Cubic V6AlZn from first principles

V6AlZn was derived from V6AlSn (Pm-3) by replacing Sn by Zn.

How was it computed?
The geometry is from r2SCAN (our DFT code, 500 eV cutoff) under symmetry constraints. Single-point runs followed with the hybrid HSE06 (our DFT code) and PBEsol+SOC (VASP). Values from PBEsol (our DFT code) follow a separate relaxation.

Computing times, on virtual CPUs of a shared Intel Xeon server
Method | k-points | One run
r2SCAN (our DFT code) | 8×8×8 | 52 s on 1 CPU
r2SCAN (VASP) | 8×8×8 | not given
PBEsol (our DFT code) | 8×8×8 | 36 s on 1 CPU
PBEsol+SOC (VASP) | 8×8×8 | not given
r2SCAN+rVV10 (VASP) | 8×8×8 | not given
OFR2 (VASP) | 8×8×8 | not given
HSE06 (our DFT code) | 7×7×7 | 53 s on 6 CPUs
One run is the wall time to compute the 8-atom cell from scratch, at fixed geometry with those k-points, plus any analysis of its bands, orbitals and charges, which differs between methods.

HSE06 tends to make a metal's bands too wide and its moments too large, so a GGA is often nearer to measurement. The density of states is a broadened average over interpolated bands, and can be 20% or more from the value at the Fermi level itself.

Where are the atoms?
The crystal is cubic (Pm-3). Its primitive cell in extended XYZ format, in Å:
8
Lattice="4.7564 0 0 0 4.7564 0 0 0 4.7564" pbc="T T T"
Al 0 0 0
V 1.192 0 2.378
V 3.564 0 2.378
V 2.378 1.192 0
V 2.378 3.564 0
V 0 2.378 1.192
V 0 2.378 3.564
Zn 2.378 2.378 2.378

What does the calculation predict?
Property | Method and value
Formation energy (eV/atom) | r2SCAN gives −0.074, PBEsol gives −0.053
Volume per atom (Å³) | r2SCAN gives 13.45, PBEsol gives 13.19
Density of states at E_F (states/eV per atom) | r2SCAN gives 1.74, HSE06 gives 1.17, PBEsol gives 1.83, PBEsol+SOC gives 1.88
Highest phonon at Γ (cm⁻¹) | PBEsol gives 367

It has no band gap in r2SCAN, and the states at the Fermi level are mainly V d. It has none in HSE06 either.

What is known of its stability?
At 0 K, PBEsol finds it unstable against strain.